Relaxed structures: Ti3Pd5

Hydrostatic pressure was applied to Ti3Pd5. The atoms and the lattice relaxed at each pressure.

Ti3Pd5 (P4/mmm), relaxed in rev-vdW-DF2 (Quantum ESPRESSO):
{"group": "P4/mmm", "cell": {"a": 3.279, "c": 11.432}, "sites": [["Pd", "1b", 0, 0, 0.5], ["Pd", "2g", 0, 0, 0.258], ["Pd", "2h", 0.5, 0.5, 0.1196], ["Ti", "1a", 0, 0, 0], ["Ti", "2h", 0.5, 0.5, 0.363]]}

Ti3Pd5 (P4/mmm), relaxed in vdW-DF3-opt1 (Quantum ESPRESSO):
{"group": "P4/mmm", "cell": {"a": 3.266, "c": 11.376}, "sites": [["Pd", "1b", 0, 0, 0.5], ["Pd", "2g", 0, 0, 0.2579], ["Pd", "2h", 0.5, 0.5, 0.1197], ["Ti", "1a", 0, 0, 0], ["Ti", "2h", 0.5, 0.5, 0.3629]]}

Ti3Pd5 (P4/mmm), relaxed in r2SCAN+SOC (our DFT code):
{"group": "P4/mmm", "cell": {"a": 3.275, "c": 11.446}, "sites": [["Pd", "1b", 0, 0, 0.5], ["Pd", "2g", 0, 0, 0.2578], ["Pd", "2h", 0.5, 0.5, 0.1196], ["Ti", "1a", 0, 0, 0], ["Ti", "2h", 0.5, 0.5, 0.3626]]}

Ti3Pd5 (P4/mmm), relaxed in HSE12s+SOC (our DFT code):
{"group": "P4/mmm", "cell": {"a": 3.257, "c": 11.481}, "sites": [["Pd", "1b", 0, 0, 0.5], ["Pd", "2g", 0, 0, 0.2581], ["Pd", "2h", 0.5, 0.5, 0.1187], ["Ti", "1a", 0, 0, 0], ["Ti", "2h", 0.5, 0.5, 0.3614]]}

Ti3Pd5 (P4/mmm), at 5 GPa, relaxed in r2SCAN (our DFT code):
{"group": "P4/mmm", "cell": {"a": 3.245, "c": 11.357}, "sites": [["Pd", "1b", 0, 0, 0.5], ["Pd", "2g", 0, 0, 0.2576], ["Pd", "2h", 0.5, 0.5, 0.1197], ["Ti", "1a", 0, 0, 0], ["Ti", "2h", 0.5, 0.5, 0.3631]]}

Ti3Pd5 (P4/mmm), at 5 GPa, relaxed in PBEsol (our DFT code):
{"group": "P4/mmm", "cell": {"a": 3.229, "c": 11.245}, "sites": [["Pd", "1b", 0, 0, 0.5], ["Pd", "2g", 0, 0, 0.2573], ["Pd", "2h", 0.5, 0.5, 0.1202], ["Ti", "1a", 0, 0, 0], ["Ti", "2h", 0.5, 0.5, 0.3633]]}

Ti3Pd5 (P4/mmm), at 5 GPa, relaxed in vdW-DF3-opt1 (Quantum ESPRESSO):
{"group": "P4/mmm", "cell": {"a": 3.237, "c": 11.285}, "sites": [["Pd", "1b", 0, 0, 0.5], ["Pd", "2g", 0, 0, 0.2576], ["Pd", "2h", 0.5, 0.5, 0.12], ["Ti", "1a", 0, 0, 0], ["Ti", "2h", 0.5, 0.5, 0.3635]]}

Ti3Pd5 (P4/mmm), at 5 GPa, relaxed in r2SCAN+SOC (our DFT code):
{"group": "P4/mmm", "cell": {"a": 3.246, "c": 11.349}, "sites": [["Pd", "1b", 0, 0, 0.5], ["Pd", "2g", 0, 0, 0.2575], ["Pd", "2h", 0.5, 0.5, 0.1198], ["Ti", "1a", 0, 0, 0], ["Ti", "2h", 0.5, 0.5, 0.3631]]}

Ti3Pd5 (P4/mmm), at 5 GPa, relaxed in HSE06 (our DFT code):
{"group": "P4/mmm", "cell": {"a": 3.239, "c": 11.353}, "sites": [["Pd", "1b", 0, 0, 0.5], ["Pd", "2g", 0, 0, 0.2577], ["Pd", "2h", 0.5, 0.5, 0.1194], ["Ti", "1a", 0, 0, 0], ["Ti", "2h", 0.5, 0.5, 0.3616]]}

Ti3Pd5 (P4/mmm), at 5 GPa, relaxed in HSE12s+SOC (our DFT code):
{"group": "P4/mmm", "cell": {"a": 3.23, "c": 11.375}, "sites": [["Pd", "1b", 0, 0, 0.5], ["Pd", "2g", 0, 0, 0.2578], ["Pd", "2h", 0.5, 0.5, 0.119], ["Ti", "1a", 0, 0, 0], ["Ti", "2h", 0.5, 0.5, 0.3619]]}

Ti3Pd5 (P4/mmm), at 10 GPa, relaxed in r2SCAN (our DFT code):
{"group": "P4/mmm", "cell": {"a": 3.219, "c": 11.271}, "sites": [["Pd", "1b", 0, 0, 0.5], ["Pd", "2g", 0, 0, 0.2573], ["Pd", "2h", 0.5, 0.5, 0.1199], ["Ti", "1a", 0, 0, 0], ["Ti", "2h", 0.5, 0.5, 0.3635]]}

Ti3Pd5 (P4/mmm), at 10 GPa, relaxed in PBEsol (our DFT code):
{"group": "P4/mmm", "cell": {"a": 3.204, "c": 11.165}, "sites": [["Pd", "1b", 0, 0, 0.5], ["Pd", "2g", 0, 0, 0.2572], ["Pd", "2h", 0.5, 0.5, 0.1204], ["Ti", "1a", 0, 0, 0], ["Ti", "2h", 0.5, 0.5, 0.3637]]}

Ti3Pd5 (P4/mmm), at 10 GPa, relaxed in vdW-DF3-opt1 (Quantum ESPRESSO):
{"group": "P4/mmm", "cell": {"a": 3.212, "c": 11.204}, "sites": [["Pd", "1b", 0, 0, 0.5], ["Pd", "2g", 0, 0, 0.2574], ["Pd", "2h", 0.5, 0.5, 0.1201], ["Ti", "1a", 0, 0, 0], ["Ti", "2h", 0.5, 0.5, 0.3639]]}

Ti3Pd5 (P4/mmm), at 10 GPa, relaxed in r2SCAN+SOC (our DFT code):
{"group": "P4/mmm", "cell": {"a": 3.22, "c": 11.263}, "sites": [["Pd", "1b", 0, 0, 0.5], ["Pd", "2g", 0, 0, 0.2573], ["Pd", "2h", 0.5, 0.5, 0.12], ["Ti", "1a", 0, 0, 0], ["Ti", "2h", 0.5, 0.5, 0.3635]]}

Ti3Pd5 (P4/mmm), at 10 GPa, relaxed in HSE06 (our DFT code):
{"group": "P4/mmm", "cell": {"a": 3.214, "c": 11.264}, "sites": [["Pd", "1b", 0, 0, 0.5], ["Pd", "2g", 0, 0, 0.2574], ["Pd", "2h", 0.5, 0.5, 0.1196], ["Ti", "1a", 0, 0, 0], ["Ti", "2h", 0.5, 0.5, 0.3621]]}

Ti3Pd5 (P4/mmm), at 10 GPa, relaxed in HSE12s+SOC (our DFT code):
{"group": "P4/mmm", "cell": {"a": 3.205, "c": 11.283}, "sites": [["Pd", "1b", 0, 0, 0.5], ["Pd", "2g", 0, 0, 0.2575], ["Pd", "2h", 0.5, 0.5, 0.1192], ["Ti", "1a", 0, 0, 0], ["Ti", "2h", 0.5, 0.5, 0.3623]]}

Ti3Pd5 (P4/mmm), at 15 GPa, relaxed in r2SCAN (our DFT code):
{"group": "P4/mmm", "cell": {"a": 3.196, "c": 11.195}, "sites": [["Pd", "1b", 0, 0, 0.5], ["Pd", "2g", 0, 0, 0.2571], ["Pd", "2h", 0.5, 0.5, 0.1201], ["Ti", "1a", 0, 0, 0], ["Ti", "2h", 0.5, 0.5, 0.3639]]}

Ti3Pd5 (P4/mmm), at 15 GPa, relaxed in PBEsol (our DFT code):
{"group": "P4/mmm", "cell": {"a": 3.181, "c": 11.095}, "sites": [["Pd", "1b", 0, 0, 0.5], ["Pd", "2g", 0, 0, 0.257], ["Pd", "2h", 0.5, 0.5, 0.1205], ["Ti", "1a", 0, 0, 0], ["Ti", "2h", 0.5, 0.5, 0.3642]]}

Ti3Pd5 (P4/mmm), at 15 GPa, relaxed in vdW-DF3-opt1 (Quantum ESPRESSO):
{"group": "P4/mmm", "cell": {"a": 3.189, "c": 11.132}, "sites": [["Pd", "1b", 0, 0, 0.5], ["Pd", "2g", 0, 0, 0.2573], ["Pd", "2h", 0.5, 0.5, 0.1203], ["Ti", "1a", 0, 0, 0], ["Ti", "2h", 0.5, 0.5, 0.3643]]}

Ti3Pd5 (P4/mmm), at 15 GPa, relaxed in r2SCAN+SOC (our DFT code):
{"group": "P4/mmm", "cell": {"a": 3.196, "c": 11.188}, "sites": [["Pd", "1b", 0, 0, 0.5], ["Pd", "2g", 0, 0, 0.2571], ["Pd", "2h", 0.5, 0.5, 0.1202], ["Ti", "1a", 0, 0, 0], ["Ti", "2h", 0.5, 0.5, 0.3639]]}

Ti3Pd5 (P4/mmm), at 15 GPa, relaxed in HSE06 (our DFT code):
{"group": "P4/mmm", "cell": {"a": 3.191, "c": 11.186}, "sites": [["Pd", "1b", 0, 0, 0.5], ["Pd", "2g", 0, 0, 0.2572], ["Pd", "2h", 0.5, 0.5, 0.1198], ["Ti", "1a", 0, 0, 0], ["Ti", "2h", 0.5, 0.5, 0.3625]]}

Ti3Pd5 (P4/mmm), at 15 GPa, relaxed in HSE12s+SOC (our DFT code):
{"group": "P4/mmm", "cell": {"a": 3.183, "c": 11.202}, "sites": [["Pd", "1b", 0, 0, 0.5], ["Pd", "2g", 0, 0, 0.2572], ["Pd", "2h", 0.5, 0.5, 0.1195], ["Ti", "1a", 0, 0, 0], ["Ti", "2h", 0.5, 0.5, 0.3627]]}

Ti3Pd5 (P4/mmm), at 20 GPa, relaxed in r2SCAN (our DFT code):
{"group": "P4/mmm", "cell": {"a": 3.175, "c": 11.126}, "sites": [["Pd", "1b", 0, 0, 0.5], ["Pd", "2g", 0, 0, 0.257], ["Pd", "2h", 0.5, 0.5, 0.1202], ["Ti", "1a", 0, 0, 0], ["Ti", "2h", 0.5, 0.5, 0.3643]]}

Ti3Pd5 (P4/mmm), at 20 GPa, relaxed in PBEsol (our DFT code):
{"group": "P4/mmm", "cell": {"a": 3.16, "c": 11.03}, "sites": [["Pd", "1b", 0, 0, 0.5], ["Pd", "2g", 0, 0, 0.2569], ["Pd", "2h", 0.5, 0.5, 0.1206], ["Ti", "1a", 0, 0, 0], ["Ti", "2h", 0.5, 0.5, 0.3645]]}

Ti3Pd5 (P4/mmm), at 20 GPa, relaxed in rev-vdW-DF2 (Quantum ESPRESSO):
{"group": "P4/mmm", "cell": {"a": 3.176, "c": 11.106}, "sites": [["Pd", "1b", 0, 0, 0.5], ["Pd", "2g", 0, 0, 0.2572], ["Pd", "2h", 0.5, 0.5, 0.1203], ["Ti", "1a", 0, 0, 0], ["Ti", "2h", 0.5, 0.5, 0.3648]]}

Ti3Pd5 (P4/mmm), at 20 GPa, relaxed in vdW-DF3-opt1 (Quantum ESPRESSO):
{"group": "P4/mmm", "cell": {"a": 3.168, "c": 11.067}, "sites": [["Pd", "1b", 0, 0, 0.5], ["Pd", "2g", 0, 0, 0.2571], ["Pd", "2h", 0.5, 0.5, 0.1204], ["Ti", "1a", 0, 0, 0], ["Ti", "2h", 0.5, 0.5, 0.3647]]}

Ti3Pd5 (P4/mmm), at 20 GPa, relaxed in r2SCAN+SOC (our DFT code):
{"group": "P4/mmm", "cell": {"a": 3.175, "c": 11.119}, "sites": [["Pd", "1b", 0, 0, 0.5], ["Pd", "2g", 0, 0, 0.2569], ["Pd", "2h", 0.5, 0.5, 0.1203], ["Ti", "1a", 0, 0, 0], ["Ti", "2h", 0.5, 0.5, 0.3643]]}

Ti3Pd5 (P4/mmm), at 20 GPa, relaxed in HSE06 (our DFT code):
{"group": "P4/mmm", "cell": {"a": 3.17, "c": 11.115}, "sites": [["Pd", "1b", 0, 0, 0.5], ["Pd", "2g", 0, 0, 0.257], ["Pd", "2h", 0.5, 0.5, 0.1199], ["Ti", "1a", 0, 0, 0], ["Ti", "2h", 0.5, 0.5, 0.3629]]}

Ti3Pd5 (P4/mmm), at 20 GPa, relaxed in HSE12s+SOC (our DFT code):
{"group": "P4/mmm", "cell": {"a": 3.163, "c": 11.129}, "sites": [["Pd", "1b", 0, 0, 0.5], ["Pd", "2g", 0, 0, 0.2571], ["Pd", "2h", 0.5, 0.5, 0.1196], ["Ti", "1a", 0, 0, 0], ["Ti", "2h", 0.5, 0.5, 0.363]]}
